Relaxed structures: ZnS

The amount of Br in strained ZnS was varied, by putting it in place of one S atom in cells of 36, 16 and 8 atoms. In each cell the atoms and the lattice normal to the strained plane relaxed.

Br substituting for S in ZnS (P63mc), under -0.5% of biaxial strain in the (0001) plane, 5.56% Br, spin-polarized, relaxed in PBE (VASP):
{"group": "R3m", "cell": {"a": 11.481, "c": 19.237}, "sites": [["Br", "3a", 0, 0, 0.2336], ["S", "3a", 0, 0, 0.569], ["S", "3a", 0, 0, 0.9029], ["S", "9b", 0.1068, 0.5534, 0.7347], ["S", "9b", 0.1104, 0.5552, 0.0708], ["S", "9b", 0.1109, 0.2217, 0.7355], ["S", "18c", 0.002, 0.3343, 0.5684], ["Zn", "3a", 0, 0, 0.0937], ["Zn", "3a", 0, 0, 0.4459], ["Zn", "3a", 0, 0, 0.7788], ["Zn", "9b", 0.0856, 0.5428, 0.9507], ["Zn", "9b", 0.1106, 0.5553, 0.6113], ["Zn", "9b", 0.1107, 0.2214, 0.6119], ["Zn", "18c", 0.0006, 0.3319, 0.7785]]}

Br substituting for S in ZnS (P63mc), under -0.5% of biaxial strain in the (0001) plane, 12.5% Br, relaxed in PBE (VASP):
16
Lattice="-3.827 -0.0053 6.5227 3.827 -0.0053 6.5227 3.827 6.6286 -0.0052" pbc="T T T"
S 1.972 5.494 2.341
Br 0 2.201 2.455
Zn 3.827 4.443 3.307
Zn 2.452 0.811 3.47
S 0 4.438 5.624
S -1.906 1.116 5.721
S 1.906 1.116 5.721
S 3.827 4.449 5.674
Zn 3.827 2.23 6.432
Zn 0 2.259 6.496
Zn 1.889 5.529 6.501
Zn 5.765 5.529 6.501
S 0 2.324 8.87
S 1.855 5.489 8.864
Zn 3.827 4.715 9.83
Zn 1.375 0.806 9.993

Br substituting for S in ZnS (P63mc), under -0.5% of biaxial strain in the (0001) plane, 25% Br, spin-polarized, relaxed in PBE (VASP):
8
Lattice="3.827 0 0 -1.9135 3.3143 0 0 0 13.942" pbc="T T T"
Br 0 2.21 2.145
Zn 1.914 1.105 3.963
S 1.914 1.105 6.454
Zn 0 2.21 7.25
S 0 2.21 9.637
Zn 1.914 1.105 10.417
S 1.914 1.105 12.802
Zn 0 2.21 13.556
